Relaxed structures: Mg2CdZnO4

Biaxial strain was applied to Mg2CdZnO4 in the (11-20) plane. Positive strain is tensile. Indices refer to the conventional cell of the ordered crystal (P3m1). The atoms and the rest of the lattice relaxed, so that the only stress is the imposed one.

Mg2CdZnO4 (P3m1), -2% biaxial strain in the (11-20) plane, relaxed in PBEsol:
{"group": "Cm", "cell": {"a": 5.64, "b": 3.404, "c": 10.536, "beta": 90.0}, "sites": [["Cd", "2a", 0.0045, 0, 0.2459], ["Mg", "2a", 0.1636, 0.5, 0.9884], ["Mg", "2a", 0.165, 0.5, 0.5178], ["O", "2a", 0.0035, 0, 0.0376], ["O", "2a", 0.0052, 0, 0.5654], ["O", "2a", 0.1612, 0.5, 0.3323], ["O", "2a", 0.1615, 0.5, 0.802], ["Zn", "2a", 0.0022, 0, 0.7502]]}

Mg2CdZnO4 (P3m1), -1% biaxial strain in the (11-20) plane, relaxed in PBEsol:
{"group": "Cm", "cell": {"a": 5.698, "b": 3.362, "c": 10.644, "beta": 90.0}, "sites": [["Cd", "2a", 0.0021, 0, 0.2451], ["Mg", "2a", 0.1652, 0.5, 0.9879], ["Mg", "2a", 0.1659, 0.5, 0.5167], ["O", "2a", 0.0017, 0, 0.0386], ["O", "2a", 0.0024, 0, 0.566], ["O", "2a", 0.1641, 0.5, 0.3326], ["O", "2a", 0.1642, 0.5, 0.8029], ["Zn", "2a", 0.001, 0, 0.7494]]}

Mg2CdZnO4 (P3m1), +1% biaxial strain in the (11-20) plane, relaxed in PBEsol:
{"group": "Cm", "cell": {"a": 5.813, "b": 3.287, "c": 10.859, "beta": 90.0}, "sites": [["Cd", "2a", 0.0018, 0, 0.756], ["Mg", "2a", 0.3321, 0, 0.0128], ["Mg", "2a", 0.3326, 0, 0.4851], ["O", "2a", 0.0016, 0, 0.9596], ["O", "2a", 0.0021, 0, 0.4328], ["O", "2a", 0.331, 0, 0.6668], ["O", "2a", 0.3312, 0, 0.1955], ["Zn", "2a", 0.0009, 0, 0.2521]]}

Mg2CdZnO4 (P3m1), +2% biaxial strain in the (11-20) plane, relaxed in PBEsol:
{"group": "Cm", "cell": {"a": 5.871, "b": 3.254, "c": 10.966, "beta": 90.0}, "sites": [["Cd", "2a", 0.0034, 0, 0.7564], ["Mg", "2a", 0.3312, 0, 0.013], ["Mg", "2a", 0.3319, 0, 0.4858], ["O", "2a", 0.003, 0, 0.9588], ["O", "2a", 0.0039, 0, 0.4323], ["O", "2a", 0.3289, 0, 0.6666], ["O", "2a", 0.3293, 0, 0.1949], ["Zn", "2a", 0.0017, 0, 0.2527]]}

Mg2CdZnO4 (P3m1), +2% biaxial strain in the (11-20) plane, other dimensions held, relaxed in PBEsol:
{"group": "Cm", "cell": {"a": 5.871, "b": 3.323, "c": 10.966, "beta": 90.0}, "sites": [["Cd", "2a", 0.0017, 0, 0.7552], ["Mg", "2a", 0.3323, 0, 0.0127], ["Mg", "2a", 0.3326, 0, 0.4854], ["O", "2a", 0.0015, 0, 0.9591], ["O", "2a", 0.0019, 0, 0.4327], ["O", "2a", 0.3312, 0, 0.6674], ["O", "2a", 0.3314, 0, 0.1956], ["Zn", "2a", 0.0007, 0, 0.2524]]}
